Ta6WSi (Pm-3)

Ta6WSi was modelled from V6WSi (Pm-3) by replacing V by Ta.

We optimised the atoms and lattice with plane-wave r2SCAN in our DFT code, keeping the symmetry. For comparison we relaxed it with the hybrid HSE06 (our DFT code), PBEsol (our DFT code) and the machine-learned potential SevenNet-0.

Computing times, on virtual CPUs of a shared AMD EPYC server
Method | k-points | One run
r2SCAN (our DFT code) | 8×8×8 | 43 s on 1 CPU
r2SCAN (VASP) | 8×8×8 | not given
PBEsol (our DFT code) | 8×8×8 | 31 s on 1 CPU
r2SCAN+rVV10 (our DFT code) | 8×8×8 | 34 s on 1 CPU
HSE06 (our DFT code) | 7×7×7 | 77 s on 6 CPUs
HSEsol (our DFT code) | 7×7×7 | 43 s on 6 CPUs
SevenNet-0 | n/a | under 1 s on 1 CPU
One run is the wall time to compute the 8-atom cell from scratch, at fixed geometry with those k-points, plus any analysis of its bands, orbitals and charges, which differs between methods.

HSE06 tends to make a metal's bands too wide and its moments too large, so a GGA is often nearer to measurement. The density of states is a broadened average over interpolated bands, and can be 20% or more from the value at the Fermi level itself.

The crystal is cubic (Pm-3). Its primitive cell in JSON:
{"lattice_angstrom": [[5.1617, 0.0, 0.0], [0.0, 5.1617, 0.0], [0.0, 0.0, 5.1617]], "species": ["Si", "Ta", "Ta", "Ta", "Ta", "Ta", "Ta", "W"], "fractional": [[0.5, 0.5, 0.5], [0.2476, 0.0, 0.5], [0.7524, 0.0, 0.5], [0.5, 0.2476, 0.0], [0.5, 0.7524, 0.0], [0.0, 0.5, 0.2476], [0.0, 0.5, 0.7524], [0.0, 0.0, 0.0]]}

At 0 K, PBEsol finds no imaginary vibration at the zone centre.

Property | r2SCAN | HSE06 | PBEsol | SevenNet-0
Formation energy (eV/atom) | −0.159 | −0.186 | −0.161 | −0.211
Volume per atom (Å³) | 17.19 | 17.23 | 16.88 | 17.39
Bulk modulus (GPa) | 213 | 217 | 218 | 213
Density of states at E_F (states/eV per atom) | 0.72 | 0.53 | 0.78 | n/a
Shear modulus (GPa) | 92 | 97 | 89 | 57
Debye temperature from elasticity (K) | 312 | 320 | 307 | 250
Highest phonon at Γ (cm⁻¹) | n/a | 243 | 244 | 231

It has no band gap in r2SCAN, and the states at the Fermi level are mainly Ta d. It has none in HSE06 or HSEsol either.